Relaxed structures: Bi3SbS4Br4

Biaxial strain was applied to Bi3SbS4Br4 in the (100) plane. Positive strain is tensile. Indices refer to the conventional cell of the ordered crystal (P1). The atoms and the rest of the lattice relaxed, so that the only stress is the imposed one.

Bi3SbS4Br4 (P1), relaxed in LDA (CP2K):
12
Lattice="-0.4516 -2.1745 5.7228 -7.2118 0.0057 0.003 2.1443 -7.5809 -0.0017" pbc="T T T"
Bi -0.676 -4.293 0.325
Sb -1.855 -0.514 0.294
S -1.46 -6.626 1.473
S -2.548 -2.697 1.46
Br -4.957 -5.47 1.726
Br -6.083 -1.755 1.73
Br 0.589 -7.996 4.015
Br -0.498 -4.262 4
S -4.017 -3.159 4.246
S -2.962 -7.003 4.259
Bi -3.82 -9.266 5.428
Bi -4.828 -5.459 5.389

Bi3SbS4Br4 (P1), -1.2% biaxial strain in the (100) plane, relaxed in r2SCAN+D3(BJ) (our DFT code):
12
Lattice="-0.43 -2.1704 6.0275 -7.2293 0.0134 -0.0215 2.1576 -7.5833 0.0009" pbc="T T T"
Bi -0.671 -4.282 0.224
Sb -1.91 -0.517 0.281
S -2.532 -2.692 1.447
S -1.447 -6.616 1.461
Br -4.911 -5.451 1.749
Br -6.067 -1.75 1.75
Br 0.629 -7.963 4.275
Br -0.45 -4.271 4.261
S -2.975 -7.012 4.548
S -4.019 -3.151 4.549
Bi -4.822 -5.461 5.714
Bi -3.835 -9.276 5.783

Bi3SbS4Br4 (P1), -1.2% biaxial strain in the (100) plane, relaxed in rVV10 (our DFT code):
12
Lattice="-0.4715 -2.2058 6.0004 -7.3465 0 0.0151 2.1784 -7.6724 0" pbc="T T T"
Bi -0.693 -4.34 0.302
Sb -1.929 -0.529 0.321
S -1.494 -6.7 1.518
S -2.595 -2.739 1.504
Br -5.042 -5.536 1.791
Br -6.195 -1.787 1.793
Br 0.616 -8.075 4.237
Br -0.479 -4.315 4.22
S -3.044 -7.103 4.505
S -4.107 -3.202 4.506
Bi -3.933 -9.397 5.727
Bi -4.943 -5.545 5.668

Bi3SbS4Br4 (P1), -1.2% biaxial strain in the (100) plane, relaxed in HSE06+D3(BJ) (our DFT code):
12
Lattice="-0.4364 -2.1479 5.8453 -7.0883 0.0188 -0.0011 2.1214 -7.4935 0.0001" pbc="T T T"
Bi -0.637 -4.235 0.296
Sb -1.843 -0.507 0.313
S -2.5 -2.66 1.443
S -1.43 -6.544 1.458
Br -4.825 -5.381 1.74
Br -5.956 -1.721 1.744
Br 0.607 -7.883 4.115
Br -0.463 -4.217 4.101
S -2.899 -6.925 4.397
S -3.933 -3.104 4.389
Bi -4.751 -5.392 5.498
Bi -3.792 -9.166 5.572

Bi3SbS4Br4 (P1), -1.2% biaxial strain in the (100) plane, relaxed in LDA (CP2K):
12
Lattice="-0.4537 -2.1507 5.8009 -7.1249 0.0063 0.0126 2.1192 -7.4892 -0.0011" pbc="T T T"
Bi -0.655 -4.238 0.334
Sb -1.82 -0.505 0.306
S -1.449 -6.544 1.497
S -2.526 -2.67 1.483
Br -4.904 -5.405 1.757
Br -6.013 -1.729 1.762
Br 0.58 -7.904 4.068
Br -0.492 -4.202 4.056
S -2.924 -6.92 4.323
S -3.966 -3.119 4.315
Bi -3.798 -9.163 5.51
Bi -4.788 -5.401 5.463

Bi3SbS4Br4 (P1), +1.2% biaxial strain in the (100) plane, relaxed in r2SCAN+D3(BJ) (our DFT code):
12
Lattice="-0.4142 -2.2153 5.89 -7.4047 0.0137 -0.0576 2.21 -7.7676 0.0005" pbc="T T T"
Bi -0.708 -4.386 0.176
Sb -1.99 -0.538 0.255
S -1.47 -6.788 1.408
S -2.58 -2.74 1.398
Br -4.986 -5.572 1.684
Br -6.198 -1.794 1.682
Br 0.629 -8.123 4.177
Br -0.476 -4.414 4.155
S -3.04 -7.176 4.427
S -4.108 -3.229 4.416
Bi -3.848 -9.48 5.634
Bi -4.881 -5.575 5.586

Bi3SbS4Br4 (P1), +1.2% biaxial strain in the (100) plane, relaxed in rVV10 (our DFT code):
12
Lattice="-0.457 -2.2516 5.8384 -7.5246 0.0001 -0.0168 2.2313 -7.8587 -0.0005" pbc="T T T"
Bi -0.733 -4.45 0.266
Sb -2.003 -0.548 0.284
S -1.514 -6.871 1.459
S -2.635 -2.786 1.452
Br -5.133 -5.663 1.727
Br -6.336 -1.831 1.727
Br 0.629 -8.24 4.12
Br -0.494 -4.449 4.095
S -3.115 -7.27 4.368
S -4.205 -3.284 4.354
Bi -5.008 -5.663 5.52
Bi -3.956 -9.606 5.555

Bi3SbS4Br4 (P1), +1.2% biaxial strain in the (100) plane, relaxed in HSE06+D3(BJ) (our DFT code):
12
Lattice="-0.4274 -2.192 5.7034 -7.2601 0.0194 -0.0268 2.1729 -7.6755 -0.0032" pbc="T T T"
Bi -0.673 -4.342 0.261
Sb -1.916 -0.526 0.291
S -1.452 -6.711 1.403
S -2.544 -2.71 1.394
Br -4.914 -5.502 1.677
Br -6.09 -1.763 1.681
Br 0.614 -8.048 4.016
Br -0.482 -4.347 3.997
S -2.969 -7.086 4.279
S -4.028 -3.179 4.26
Bi -3.816 -9.369 5.417
Bi -4.818 -5.504 5.363

Bi3SbS4Br4 (P1), +1.2% biaxial strain in the (100) plane, relaxed in LDA (CP2K):
12
Lattice="-0.4499 -2.198 5.6429 -7.2976 0.0066 -0.0053 2.1707 -7.6711 -0.0022" pbc="T T T"
Bi -0.695 -4.349 0.318
Sb -1.89 -0.524 0.284
S -1.469 -6.707 1.449
S -2.568 -2.722 1.438
Br -5.008 -5.53 1.697
Br -6.151 -1.773 1.7
Br -0.505 -4.318 3.942
Br 0.593 -8.081 3.959
S -2.999 -7.084 4.195
S -4.069 -3.198 4.177
Bi -3.838 -9.37 5.344
Bi -4.864 -5.518 5.311

Bi3SbS4Br4 (P1), +2.4% biaxial strain in the (100) plane, relaxed in r2SCAN+D3(BJ) (our DFT code):
12
Lattice="-0.4073 -2.2377 5.8289 -7.4924 0.0139 -0.0748 2.2362 -7.8597 -0.0002" pbc="T T T"
Bi -0.727 -4.436 0.15
Sb -2.034 -0.549 0.243
S -1.479 -6.875 1.384
S -2.604 -2.761 1.376
Br -6.262 -1.818 1.649
Br -5.018 -5.63 1.655
Br 0.626 -8.198 4.134
Br -0.493 -4.492 4.104
S -3.073 -7.259 4.374
S -4.155 -3.268 4.357
Bi -4.911 -5.632 5.53
Bi -3.853 -9.582 5.568

Bi3SbS4Br4 (P1), +2.4% biaxial strain in the (100) plane, relaxed in rVV10 (our DFT code):
12
Lattice="-0.4513 -2.2747 5.7638 -7.6136 0.0002 -0.0312 2.2577 -7.9519 -0.0011" pbc="T T T"
Bi -0.753 -4.505 0.248
Sb -2.042 -0.559 0.268
S -1.521 -6.956 1.433
S -2.657 -2.81 1.427
Br -5.175 -5.726 1.699
Br -6.404 -1.854 1.696
Br -0.508 -4.516 4.034
Br 0.632 -8.323 4.067
S -3.15 -7.354 4.305
S -4.257 -3.325 4.285
Bi -3.967 -9.71 5.476
Bi -5.041 -5.723 5.451

Bi3SbS4Br4 (P1), +2.4% biaxial strain in the (100) plane, relaxed in HSE06+D3(BJ) (our DFT code):
12
Lattice="-0.4219 -2.2159 5.6383 -7.346 0.0196 -0.0412 2.1986 -7.7665 -0.002" pbc="T T T"
Bi -0.691 -4.394 0.241
Sb -1.956 -0.536 0.279
S -1.461 -6.795 1.379
S -2.564 -2.732 1.372
Br -4.952 -5.563 1.65
Br -6.157 -1.786 1.653
Br -0.493 -4.421 3.947
Br 0.615 -8.124 3.971
S -3.004 -7.169 4.226
S -4.076 -3.221 4.2
Bi -3.825 -9.472 5.347
Bi -4.849 -5.562 5.306

Bi3SbS4Br4 (P1), +2.4% biaxial strain in the (100) plane, relaxed in LDA (CP2K):
12
Lattice="-0.4478 -2.2212 5.5669 -7.3839 0.0067 -0.0144 2.1964 -7.7621 -0.0033" pbc="T T T"
Bi -0.715 -4.404 0.31
Sb -1.927 -0.534 0.272
S -1.477 -6.79 1.425
S -2.588 -2.746 1.416
Br -5.054 -5.591 1.67
Br -6.222 -1.796 1.67
Br 0.6 -8.162 3.904
Br -0.515 -4.382 3.882
S -3.036 -7.167 4.134
S -4.122 -3.237 4.11
Bi -4.9 -5.577 5.238
Bi -3.856 -9.473 5.262

Bi3SbS4Br4 (P1), +2.4% biaxial strain in the (100) plane, other dimensions held, relaxed in r2SCAN+D3(BJ) (our DFT code):
12
Lattice="-0.4326 -2.2454 5.9568 -7.4929 0.0138 -0.0408 2.2362 -7.8597 0.0005" pbc="T T T"
Bi -0.727 -4.433 0.133
Sb -2.041 -0.551 0.252
S -1.472 -6.873 1.413
S -2.599 -2.76 1.402
Br -5.002 -5.627 1.697
Br -6.252 -1.817 1.685
Br -0.523 -4.505 4.226
Br 0.595 -8.204 4.256
S -3.11 -7.271 4.506
S -4.189 -3.278 4.496
Bi -3.88 -9.589 5.739
Bi -4.937 -5.64 5.694

Bi3SbS4Br4 (P1), +2.4% biaxial strain in the (100) plane, other dimensions held, relaxed in rVV10 (our DFT code):
12
Lattice="-0.4762 -2.2825 5.9187 -7.6142 0 0.0001 2.2577 -7.9519 -0.0001" pbc="T T T"
Bi -0.756 -4.499 0.213
Sb -2.052 -0.562 0.273
S -1.511 -6.949 1.465
S -2.65 -2.811 1.456
Br -5.155 -5.719 1.745
Br -6.388 -1.854 1.738
Br 0.6 -8.331 4.21
Br -0.538 -4.53 4.18
S -4.291 -3.335 4.446
S -3.193 -7.368 4.455
Bi -5.068 -5.73 5.649
Bi -3.992 -9.717 5.685

Bi3SbS4Br4 (P1), +2.4% biaxial strain in the (100) plane, other dimensions held, relaxed in HSE06+D3(BJ) (our DFT code):
12
Lattice="-0.4425 -2.222 5.773 -7.3466 0.0195 -0.0143 2.1987 -7.7665 -0.0017" pbc="T T T"
Bi -0.692 -4.389 0.21
Sb -1.966 -0.538 0.282
S -1.453 -6.791 1.407
S -2.557 -2.731 1.399
Br -4.937 -5.559 1.688
Br -6.146 -1.786 1.688
Br 0.588 -8.13 4.094
Br -0.516 -4.434 4.072
S -4.105 -3.23 4.338
S -3.04 -7.179 4.355
Bi -3.847 -9.478 5.528
Bi -4.871 -5.568 5.479

Bi3SbS4Br4 (P1), +2.4% biaxial strain in the (100) plane, other dimensions held, relaxed in LDA (CP2K):
12
Lattice="-0.4625 -2.2266 5.7209 -7.3846 0.0066 0.0035 2.1964 -7.7621 -0.0016" pbc="T T T"
Bi -0.72 -4.401 0.281
Sb -1.934 -0.537 0.269
S -2.585 -2.749 1.439
S -1.471 -6.783 1.451
Br -5.033 -5.583 1.703
Br -6.202 -1.794 1.702
Br 0.571 -8.173 4.047
Br -0.54 -4.391 4.026
S -3.063 -7.177 4.278
S -4.142 -3.244 4.261
Bi -4.916 -5.582 5.424
Bi -3.87 -9.478 5.457
